Sr2CaPt3Si6 (C2/m)

This crystal was built from SrNiSi2 (R-3m) by replacing 33.3% of the Sr by Ca in an ordered pattern, then replacing Ni by Pt.

Structure relaxed by r2SCAN in our DFT code. Relaxed separately: the hybrid HSE06 (our DFT code), PBEsol (our DFT code) and the machine-learned potential SevenNet-0.

Computing times, on virtual CPUs of a shared AMD EPYC server
Method | k-points | One run
r2SCAN (our DFT code) | 6×6×6 | 2.1 min on 1 CPU
PBEsol (our DFT code) | 6×6×6 | 71 s on 1 CPU
r2SCAN (our DFT code, second run) | 6×6×6 | 92 s on 1 CPU
TM (VASP) | 6×6×6 | not given
HSE06 (our DFT code) | 6×6×6 | 2.2 min on 8 CPUs
SevenNet-0 | n/a | under 1 s on 1 CPU
One run is the wall time to compute the 12-atom cell from scratch, at fixed geometry with those k-points, plus any analysis of its bands, orbitals and charges, which differs between methods.

HSE06 tends to make a metal's bands too wide and its moments too large, so a GGA is often nearer to measurement. The density of states is a broadened average over interpolated bands, and can be 20% or more from the value at the Fermi level itself.

The crystal is monoclinic (C2/m). Its primitive cell in fractional coordinates:
a, b, c = 6.063, 7.102, 7.061 Å; α, β, γ = 60.19°, 113.24°, 101.31°
Si 0.3685 0.6698 0.4538
Si 0.369 0 0.7937
Si 0.3685 0.3302 0.1237
Si 0.631 0 0.2063
Si 0.6315 0.3302 0.5462
Si 0.6315 0.6698 0.8763
Pt 0.5 0 0.5
Pt 0.5 0.3355 0.8322
Pt 0.5 0.6645 0.1678
Ca 0 0 0
Sr 0 0.333 0.3335
Sr 0 0.667 0.6665

At 0 K, r2SCAN finds no imaginary vibration at the zone centre.

Formation energy (eV/atom): r2SCAN gives −0.773, HSE06 gives −0.775, PBEsol gives −0.766, SevenNet-0 gives −0.723
Volume per atom (Å³): r2SCAN gives 20.20, HSE06 gives 20.14, PBEsol gives 19.68, SevenNet-0 gives 20.01
Bulk modulus (GPa): PBEsol gives 88, SevenNet-0 gives 93
Density of states within 0.4 eV of E_F (states/eV per atom): r2SCAN gives 0.28, HSE06 gives 0.24, PBEsol gives 0.32
Highest phonon at Γ (cm⁻¹): r2SCAN gives 366, HSE06 gives 370, PBEsol gives 366, SevenNet-0 gives 325

It has no band gap in r2SCAN. It has none in HSE06 either.